Relaxed structures: Cu2ZnSiS4

In Cu2ZnSiS4, one S atom in 16 (site 1 of 3) was replaced by As or Se. All runs used one cell of 32 atoms, in which the atoms and the lattice relaxed.

Cu2ZnSiS4 (Pmn21), relaxed in r2SCAN+D3(BJ)-ATM:
{"group": "Pmn2_1", "cell": {"a": 7.281, "b": 6.382, "c": 6.094}, "sites": [["Cu", "4b", 0.2479, 0.172, 0.003], ["S", "2a", 0, 0.355, 0.8764], ["S", "2a", 0, 0.6804, 0.3437], ["S", "4b", 0.2375, 0.8346, 0.8738], ["Si", "2a", 0, 0.6704, 0.9925], ["Zn", "2a", 0, 0.3479, 0.4935]]}

As substituting for S (site 1 of 3) in Cu2ZnSiS4 (Pmn21), 1 in 16, spin-polarized, relaxed in r2SCAN:
32
Lattice="0 6.482 6.17 0 -6.4509 6.1374 7.2847 0.0156 6.1537" pbc="T T T"
Cu 1.831 1.127 3.047
Zn 0 -2.296 3.132
S 1.918 -1.061 3.8
S 0 2.075 4.073
Cu 1.884 -1.015 6.085
Si 0 -4.334 6.171
Cu 5.452 -1.128 6.169
Si 0 2.148 6.208
Zn 3.678 2.262 6.19
S 1.731 -5.417 6.909
As 0 -2.162 6.895
S 5.554 1.049 6.925
S 1.749 1.126 6.947
S 0 4.168 6.936
S 3.605 -2.073 7.121
Cu 1.853 1.11 9.22
Cu 5.454 1.143 9.201
Zn 0 -2.238 9.269
Si 3.618 -2.108 9.285
Si 3.666 4.358 9.301
S 3.638 -4.133 9.98
S 1.925 -1.043 10.045
S 5.366 -1.046 9.954
S 3.646 2.333 9.997
S 5.36 5.423 10.062
S 0 2.043 10.176
Cu 5.401 -0.999 12.239
Cu 1.833 -1.112 12.323
Zn 3.606 2.277 12.344
S 5.535 1.142 13.101
S 3.68 -2.058 13.275
Cu 5.432 1.126 15.374

As substituting for S (site 1 of 3) in Cu2ZnSiS4 (Pmn21), 1 in 16, spin-polarized, relaxed in PBEsol:
32
Lattice="0 6.4251 6.1279 0 -6.3959 6.0972 7.239 0.0146 6.1125" pbc="T T T"
Cu 1.819 1.12 3.028
Zn 0 -2.273 3.115
S 1.898 -1.036 3.783
S 0 2.047 4.024
Cu 1.889 -0.996 6.034
Si 0 -4.287 6.136
Cu 5.419 -1.125 6.13
Zn 3.659 2.235 6.147
Si 0 2.124 6.166
As 0 -2.112 6.844
S 1.727 -5.388 6.875
S 5.512 1.022 6.89
S 1.751 1.1 6.912
S 0 4.154 6.891
S 3.584 -2.051 7.054
Cu 5.42 1.135 9.14
Zn 0 -2.218 9.207
Si 3.595 -2.094 9.223
Cu 1.841 1.101 9.162
Si 3.644 4.317 9.238
S 3.616 -4.127 9.913
S 5.341 -1.021 9.895
S 3.623 2.283 9.929
S 1.9 -1.022 9.989
S 5.339 5.388 10.004
S 0 2.016 10.091
Cu 5.35 -0.981 12.146
Cu 1.82 -1.11 12.242
Zn 3.58 2.249 12.26
S 5.488 1.115 13.024
S 3.655 -2.037 13.167
Cu 5.398 1.116 15.274

As substituting for S (site 1 of 3) in Cu2ZnSiS4 (Pmn21), 1 in 16, spin-polarized, relaxed in r2SCAN+D3(BJ)-ATM:
32
Lattice="0 6.4542 6.1489 0 -6.4228 6.1161 7.2518 0.0157 6.1325" pbc="T T T"
Cu 1.823 1.123 3.036
Zn 0 -2.285 3.121
S 1.907 -1.054 3.787
S 0 2.066 4.057
Cu 5.427 -1.124 6.148
Cu 1.878 -1.008 6.06
Si 0 -4.315 6.15
Si 0 2.138 6.187
Zn 3.662 2.25 6.168
S 1.725 -5.397 6.887
As 0 -2.15 6.872
S 5.527 1.042 6.903
S 1.744 1.119 6.925
S 0 4.153 6.914
S 3.587 -2.064 7.095
Zn 0 -2.226 9.239
Cu 1.846 1.105 9.188
Cu 5.429 1.139 9.169
Si 3.602 -2.099 9.252
Si 3.65 4.34 9.269
S 3.622 -4.118 9.947
S 5.345 -1.038 9.919
S 1.912 -1.036 10.013
S 3.63 2.32 9.964
S 5.339 5.402 10.029
S 0 2.033 10.139
Cu 5.374 -0.992 12.193
Cu 1.825 -1.108 12.281
Zn 3.59 2.266 12.3
S 5.508 1.135 13.057
S 3.665 -2.049 13.227
Cu 5.406 1.121 15.32

Se substituting for S (site 1 of 3) in Cu2ZnSiS4 (Pmn21), 1 in 16, relaxed in r2SCAN:
32
Lattice="0 6.4483 6.1418 0 -6.4356 6.1285 7.3288 0.0064 6.1351" pbc="T T T"
Cu 1.847 1.115 3.046
Zn 0 -2.255 3.115
S 1.931 -1.065 3.816
S 0 2.051 4.044
Cu 5.513 -1.116 6.128
Cu 1.933 -1.024 6.075
Si 0 -4.366 6.157
Si 0 2.125 6.191
Zn 3.679 2.25 6.172
S 1.742 -5.393 6.898
Se 0 -2.224 6.89
S 5.587 1.049 6.905
S 1.75 1.095 6.916
S 0 4.145 6.902
S 3.675 -2.069 7.098
Si 3.661 -2.118 9.245
Cu 1.856 1.107 9.188
Cu 5.482 1.121 9.181
Zn 0 -2.231 9.323
Si 3.667 4.324 9.252
S 3.662 -4.14 9.954
S 1.941 -1.056 9.991
S 5.398 -1.058 9.951
S 3.666 2.302 9.961
S 5.387 5.386 9.997
S 0 2.044 10.149
Cu 5.396 -1.018 12.21
Cu 1.816 -1.109 12.263
Zn 3.65 2.256 12.308
S 5.579 1.102 13.051
S 3.654 -2.063 13.233
Cu 5.472 1.113 15.324

Se substituting for S (site 1 of 3) in Cu2ZnSiS4 (Pmn21), 1 in 16, relaxed in PBEsol:
32
Lattice="0 6.3904 6.0994 0 -6.3792 6.0877 7.2894 0.0056 6.0935" pbc="T T T"
Cu 1.837 1.109 3.025
Zn 0 -2.232 3.094
S 1.911 -1.04 3.798
S 0 2.02 3.996
Cu 1.922 -1.019 6.033
Si 0 -4.329 6.117
Cu 5.484 -1.111 6.088
Si 0 2.104 6.149
Zn 3.66 2.225 6.128
Se 0 -2.18 6.843
S 1.743 -5.36 6.862
S 5.546 1.025 6.868
S 1.752 1.072 6.879
S 0 4.132 6.854
S 3.656 -2.043 7.03
Cu 1.846 1.101 9.127
Cu 5.452 1.115 9.119
Si 3.641 -2.1 9.183
Si 3.649 4.285 9.189
Zn 0 -2.211 9.264
S 3.643 -4.13 9.885
S 1.92 -1.033 9.934
S 5.378 -1.035 9.891
S 3.647 2.255 9.891
S 5.369 5.352 9.94
S 0 2.015 10.061
Cu 5.367 -1.013 12.126
Cu 1.805 -1.105 12.181
Zn 3.629 2.231 12.222
S 5.537 1.077 12.972
S 3.634 -2.037 13.124
Cu 5.444 1.106 15.221

Se substituting for S (site 1 of 3) in Cu2ZnSiS4 (Pmn21), 1 in 16, relaxed in r2SCAN+D3(BJ)-ATM:
32
Lattice="0 6.4198 6.1202 0 -6.4069 6.1067 7.2973 0.0064 6.1135" pbc="T T T"
Cu 1.84 1.11 3.034
Zn 0 -2.243 3.103
S 1.92 -1.057 3.803
S 0 2.041 4.028
Si 0 -4.347 6.135
Cu 5.49 -1.111 6.105
Cu 1.925 -1.019 6.051
Si 0 2.115 6.169
Zn 3.663 2.238 6.15
S 1.737 -5.371 6.875
Se 0 -2.21 6.866
S 5.561 1.042 6.882
S 1.745 1.089 6.893
S 0 4.13 6.879
S 3.659 -2.06 7.071
Cu 5.458 1.116 9.148
Si 3.646 -2.108 9.213
Cu 1.849 1.103 9.155
Si 3.652 4.305 9.219
Zn 0 -2.22 9.29
S 3.647 -4.125 9.921
S 5.377 -1.051 9.917
S 3.651 2.289 9.927
S 1.931 -1.049 9.957
S 5.367 5.365 9.964
S 0 2.034 10.112
Cu 1.808 -1.104 12.219
Cu 5.372 -1.013 12.165
Zn 3.634 2.244 12.264
S 5.552 1.095 13.007
S 3.638 -2.053 13.185
Cu 5.448 1.109 15.269
